Sc2Ni2BiSb (R3m)

The starting structure is that of YNiSb (F-43m), with Y replaced by Sc and half of the Sb replaced by Bi in one ordered arrangement.

How was it computed?
r2SCAN: meta-GGA DFT (VASP), gave the structure
PBEsol: plane-wave DFT (VASP), relaxed for itself
PET-OMat-S: machine-learned potential, relaxed for itself

Computing times, on virtual CPUs of a shared Intel Xeon server
Method | k-points | One run
r2SCAN (VASP) | 7×7×7 | not given
r2SCAN (GPAW) | 7×7×7 | 16 min on 8 CPUs
PBEsol (VASP) | 7×7×7 | not given
LAK (VASP) | 7×7×7 | not given
PET-OMat-S | n/a | under 1 s on 1 CPU
One run is the wall time to compute the 6-atom cell from scratch, at fixed geometry with those k-points, plus any analysis of its bands, orbitals and charges, which differs between methods.

The properties listed below are for a state with no moment on Ni.

Where are the atoms?
data_Sc2Ni2BiSb
_symmetry_space_group_name_H-M 'R3m'
_symmetry_Int_Tables_number 160
_cell_length_a 4.346
_cell_length_b 4.346
_cell_length_c 21.327
_cell_angle_alpha 90
_cell_angle_beta 90
_cell_angle_gamma 120
loop_
_atom_site_label
_atom_site_fract_x
_atom_site_fract_y
_atom_site_fract_z
Sc1 0 0 0.7515
Sc2 0 0 0.2487
Ni1 0 0 0.1272
Ni2 0 0 0.6225
Sb1 0 0 0.5001
Bi1 0 0 0.0001

What does the calculation predict?
Property | Method and value
Formation energy (eV/atom) | r2SCAN gives −0.852, PBEsol gives −0.817, PET-OMat-S gives −0.740
Bulk modulus (GPa) | PBEsol gives 108, PET-OMat-S gives 96
Shear modulus (GPa) | PBEsol gives 66, PET-OMat-S gives 62

What is known of its stability?
At 0 K, PBEsol finds no imaginary vibration at the zone centre.